Relaxed structures: Mo2C

Films of Mo2C with (001) faces were cut to different thicknesses. Each has the bulk's composition, and bare surfaces. The in-plane lattice was held at the bulk's, and all atoms relaxed.

The (001) surface of Mo2C (Pbcn), 5.2 Å film, relaxed in PBE (Quantum ESPRESSO):
12
Lattice="4.7459 0 0 0 6.0538 0 0 0 17.3823" pbc="T T F"
Mo 1.554 2.737 7.013
Mo 0.819 5.764 7.013
C 2.529 0.808 7.161
C 4.59 3.835 7.161
Mo 3.995 1.913 8.086
Mo 3.124 4.94 8.086
Mo 1.622 1.113 9.296
Mo 0.751 4.14 9.296
C 0.156 2.219 10.221
C 2.217 5.246 10.221
Mo 3.927 0.29 10.37
Mo 3.192 3.316 10.37

The (001) surface of Mo2C (Pbcn), 7.8 Å film, relaxed in PBE (Quantum ESPRESSO):
18
Lattice="4.7459 0 0 0 6.0538 0 0 0 19.9898" pbc="T T F"
Mo 0.97 2.063 6.806
Mo 1.403 5.09 6.806
C 2.506 0.798 7.256
C 4.613 3.825 7.256
Mo 3.486 2.38 8.243
Mo 3.633 5.407 8.243
Mo 1.173 0.798 9.131
Mo 1.2 3.825 9.131
C 0 2.318 9.995
C 2.373 5.345 9.995
Mo 3.573 0.798 10.858
Mo 3.546 3.825 10.858
Mo 1.26 2.38 11.747
Mo 1.113 5.407 11.747
C 2.24 0.798 12.733
C 0.133 3.825 12.733
Mo 3.776 2.063 13.184
Mo 3.343 5.09 13.184

The (001) surface of Mo2C (Pbcn), 10.4 Å film, relaxed in PBE (Quantum ESPRESSO):
24
Lattice="4.7459 0 0 0 6.0538 0 0 0 22.5972" pbc="T T F"
Mo 1.005 2.077 6.794
Mo 1.368 5.104 6.794
C 2.517 0.779 7.252
C 4.602 3.806 7.252
Mo 3.508 2.344 8.258
Mo 3.611 5.371 8.258
Mo 1.189 0.768 9.109
Mo 1.184 3.795 9.109
C 4.74 2.284 9.993
C 2.379 5.311 9.993
Mo 3.585 0.744 10.866
Mo 3.534 3.771 10.866
Mo 1.212 2.283 11.731
Mo 1.161 5.31 11.731
C 2.367 0.743 12.604
C 0.006 3.77 12.604
Mo 3.562 2.259 13.488
Mo 3.557 5.286 13.488
Mo 1.135 0.683 14.339
Mo 1.238 3.71 14.339
C 0.144 2.247 15.345
C 2.229 5.274 15.345
Mo 3.378 0.95 15.803
Mo 3.741 3.977 15.803
